Relaxed structures: BaIrPdIn2

One point defect at a time was put into BaIrPdIn2: In vacancy (4-fold site); In-on-Ir antisite; Ir interstitial. The perfect cell has 30 atoms. Its lattice was held, and the atoms relaxed.

BaIrPdIn2 (P4/nmm), relaxed in r2SCAN+rVV10:
{"group": "P4/nmm", "origin": 2, "cell": {"a": 4.713, "c": 10.688}, "sites": [["Ba", "2c", 0.25, 0.25, 0.7559], ["In", "2b", 0.25, 0.75, 0.5], ["In", "2c", 0.25, 0.25, 0.1221], ["Ir", "2c", 0.25, 0.25, 0.372], ["Pd", "2a", 0.25, 0.75, 0]]}

A neutral In vacancy (4-fold site) in BaIrPdIn2 (P4/nmm), 30-atom cell, relaxed in r2SCAN:
{"group": "C222", "cell": {"a": 6.723, "b": 20.17, "c": 10.68}, "sites": [["Ba", "4k", 0.25, 0.25, 0.2516], ["Ba", "8l", 0.2399, 0.0764, 0.7476], ["In", "2c", 0, 0.5, 0.5], ["In", "4h", 0, 0.1602, 0.5], ["In", "4h", 0, 0.3346, 0.5], ["In", "4k", 0.25, 0.25, 0.8619], ["In", "8l", 0.2459, 0.4126, 0.1122], ["Ir", "4k", 0.25, 0.25, 0.615], ["Ir", "8l", 0.2348, 0.414, 0.363], ["Pd", "2a", 0, 0, 0], ["Pd", "2b", 0, 0.5, 0], ["Pd", "4g", 0, 0.174, 0], ["Pd", "4g", 0, 0.3246, 0]]}

A neutral In vacancy (4-fold site) in BaIrPdIn2 (P4/nmm), 30-atom cell, relaxed in PBEsol:
{"group": "C222", "cell": {"a": 6.611, "b": 19.833, "c": 10.735}, "sites": [["Ba", "4k", 0.25, 0.25, 0.2558], ["Ba", "8l", 0.241, 0.0757, 0.7484], ["In", "2c", 0, 0.5, 0.5], ["In", "4h", 0, 0.1583, 0.5], ["In", "4h", 0, 0.3364, 0.5], ["In", "4k", 0.25, 0.25, 0.8568], ["In", "8l", 0.2465, 0.4116, 0.1113], ["Ir", "4k", 0.25, 0.25, 0.6134], ["Ir", "8l", 0.2364, 0.4153, 0.3595], ["Pd", "2a", 0, 0, 0], ["Pd", "2b", 0, 0.5, 0], ["Pd", "4g", 0, 0.176, 0], ["Pd", "4g", 0, 0.3227, 0]]}

A neutral In vacancy (4-fold site) in BaIrPdIn2 (P4/nmm), 30-atom cell, relaxed in r2SCAN+rVV10:
{"group": "C222", "cell": {"a": 6.665, "b": 19.994, "c": 10.688}, "sites": [["Ba", "4k", 0.25, 0.25, 0.253], ["Ba", "8l", 0.24, 0.0763, 0.7479], ["In", "2c", 0, 0.5, 0.5], ["In", "4h", 0, 0.1596, 0.5], ["In", "4h", 0, 0.3354, 0.5], ["In", "4k", 0.25, 0.25, 0.8603], ["In", "8l", 0.246, 0.4123, 0.1121], ["Ir", "4k", 0.25, 0.25, 0.6149], ["Ir", "8l", 0.2365, 0.4148, 0.3618], ["Pd", "2a", 0, 0, 0], ["Pd", "2b", 0, 0.5, 0], ["Pd", "4g", 0, 0.1745, 0], ["Pd", "4g", 0, 0.3241, 0]]}

A neutral In-on-Ir antisite in BaIrPdIn2 (P4/nmm), 30-atom cell, relaxed in r2SCAN:
{"group": "Cmm2", "cell": {"a": 6.723, "b": 20.17, "c": 10.68}, "sites": [["Ba", "2a", 0, 0, 0.2545], ["Ba", "2b", 0, 0.5, 0.7595], ["Ba", "4e", 0, 0.1684, 0.757], ["Ba", "4e", 0, 0.3283, 0.236], ["In", "2a", 0, 0, 0.6395], ["In", "2a", 0, 0, 0.9146], ["In", "2b", 0, 0.5, 0.1375], ["In", "4c", 0.25, 0.25, 0.4943], ["In", "4e", 0, 0.1628, 0.113], ["In", "4e", 0, 0.3312, 0.8743], ["In", "8f", 0.239, 0.4093, 0.4925], ["Ir", "2b", 0, 0.5, 0.3827], ["Ir", "4e", 0, 0.1683, 0.3635], ["Ir", "4e", 0, 0.3281, 0.6275], ["Pd", "4c", 0.25, 0.25, 0.9987], ["Pd", "8f", 0.2261, 0.4161, 0.0034]]}

A neutral In-on-Ir antisite in BaIrPdIn2 (P4/nmm), 30-atom cell, relaxed in PBEsol:
{"group": "Cmm2", "cell": {"a": 6.611, "b": 19.833, "c": 10.735}, "sites": [["Ba", "2a", 0, 0, 0.2559], ["Ba", "2b", 0, 0.5, 0.756], ["Ba", "4e", 0, 0.1692, 0.7568], ["Ba", "4e", 0, 0.3273, 0.2356], ["In", "2a", 0, 0, 0.6402], ["In", "2a", 0, 0, 0.9108], ["In", "2b", 0, 0.5, 0.1486], ["In", "4c", 0.25, 0.25, 0.4929], ["In", "4e", 0, 0.1606, 0.1091], ["In", "4e", 0, 0.3318, 0.8743], ["In", "8f", 0.2425, 0.4081, 0.4933], ["Ir", "2b", 0, 0.5, 0.3891], ["Ir", "4e", 0, 0.1688, 0.3577], ["Ir", "4e", 0, 0.3274, 0.63], ["Pd", "4c", 0.25, 0.25, 0.9989], ["Pd", "8f", 0.2201, 0.4192, 0.004]]}

A neutral In-on-Ir antisite in BaIrPdIn2 (P4/nmm), 30-atom cell, relaxed in r2SCAN+rVV10:
{"group": "Cmm2", "cell": {"a": 6.665, "b": 19.994, "c": 10.688}, "sites": [["Ba", "2a", 0, 0, 0.2539], ["Ba", "2b", 0, 0.5, 0.7587], ["Ba", "4e", 0, 0.1683, 0.7568], ["Ba", "4e", 0, 0.3288, 0.237], ["In", "2a", 0, 0, 0.6404], ["In", "2a", 0, 0, 0.913], ["In", "2b", 0, 0.5, 0.1375], ["In", "4c", 0.25, 0.25, 0.4942], ["In", "4e", 0, 0.1628, 0.1131], ["In", "4e", 0, 0.331, 0.874], ["In", "8f", 0.2401, 0.4097, 0.4931], ["Ir", "2b", 0, 0.5, 0.3815], ["Ir", "4e", 0, 0.1683, 0.3623], ["Ir", "4e", 0, 0.3282, 0.6284], ["Pd", "4c", 0.25, 0.25, 0.9991], ["Pd", "8f", 0.2261, 0.4161, 0.0031]]}

A neutral Ir interstitial in BaIrPdIn2 (P4/nmm), 30-atom cell, relaxed in r2SCAN:
31
Lattice="4.7541 4.7541 0 -9.5081 4.7541 0 0 0 10.6797" pbc="T T T"
Pd 2.39 2.427 0.002
In -0.006 7.108 1.149
In 0.097 2.372 1.297
In -4.836 7.067 1.307
Ba -7.145 4.312 2.614
Ba -2.375 4.739 2.568
Ba 2.384 5.182 2.618
Ir -7.13 7.125 2.851
Ir -0.003 7.129 3.898
Ir 0.104 2.388 4.039
Ir -4.859 7.112 4.042
In -2.369 2.484 5.349
In -4.721 4.718 5.335
In -0.044 4.789 5.333
In -9.507 4.753 5.376
In -2.391 7.031 5.352
In 2.375 2.376 5.601
Ir 2.342 4.865 6.646
Ir -7.103 4.65 6.667
Ir -2.383 4.759 6.823
Ba -4.765 2.389 8.098
Ba -0.096 2.436 8.071
Ba -4.672 7.097 8.078
In 2.403 4.689 9.277
In -7.192 4.885 9.303
In -2.384 4.773 9.524
Pd -2.251 2.29 10.649
Pd -4.845 4.744 10.624
Pd 0.069 4.703 10.633
Pd -2.501 7.267 10.643
Pd -4.779 9.471 10.655

A neutral Ir interstitial in BaIrPdIn2 (P4/nmm), 30-atom cell, relaxed in PBEsol:
31
Lattice="4.6747 4.6747 0 -9.3494 4.6747 0 0 0 10.7351" pbc="T T T"
Pd 2.356 2.368 0.038
In 0 6.999 1.111
In 0.082 2.322 1.333
In -4.731 6.971 1.347
Ba -2.33 4.662 2.579
Ba 2.32 5.115 2.65
Ba -6.996 4.225 2.654
Ir -7.009 7.008 2.872
Ir -0.001 7.009 3.857
Ir 0.082 2.366 4.054
Ir -4.757 6.98 4.062
In -0.002 0.002 5.391
In -2.349 2.459 5.371
In -4.63 4.619 5.369
In -0.052 4.728 5.367
In -2.329 6.891 5.375
In 2.334 2.337 5.631
Ir -6.986 4.557 6.697
Ir 2.302 4.796 6.689
Ir -2.343 4.676 6.923
Ba -0.133 2.416 8.093
Ba -4.563 6.955 8.096
Ba -4.687 2.345 8.152
In 2.39 4.555 9.291
In -7.108 4.845 9.297
In -2.354 4.69 9.632
Pd -2.197 2.189 10.69
Pd 0.112 4.6 10.684
Pd -4.83 4.71 10.675
Pd -2.466 7.203 10.685
Pd -4.697 9.318 10.716

A neutral Ir interstitial in BaIrPdIn2 (P4/nmm), 30-atom cell, relaxed in r2SCAN+rVV10:
31
Lattice="4.7126 4.7126 0 -9.4253 4.7126 0 0 0 10.6882" pbc="T T T"
Pd 2.374 2.576 0.021
In -0.043 6.956 1.153
In 0.094 2.255 1.289
In -4.791 6.893 1.297
Ba -7.097 4.236 2.607
Ba -2.365 4.649 2.577
Ba 2.356 5.123 2.651
Ir -7.068 7.039 2.838
Ir -0.011 7.065 3.887
Ir 0.096 2.358 4.032
Ir -4.802 7.031 4.026
In -4.692 4.676 5.345
In -0.055 4.753 5.337
In -2.356 2.488 5.357
In -9.394 4.701 5.375
In -2.37 6.998 5.366
In -7.06 7.062 5.587
Ir 2.334 4.834 6.614
Ir -7.034 4.636 6.744
Ir -2.367 4.748 6.846
Ba -4.733 2.415 8.099
Ba -0.075 2.448 8.052
Ba -4.627 7.064 8.09
In 2.378 4.745 9.221
In -7.139 4.942 9.387
In -2.317 4.784 9.536
Pd -4.762 4.588 10.612
Pd 0.112 4.569 10.645
Pd -2.494 7.263 10.643
Pd -2.261 2.327 10.669
Pd -4.784 9.295 10.666
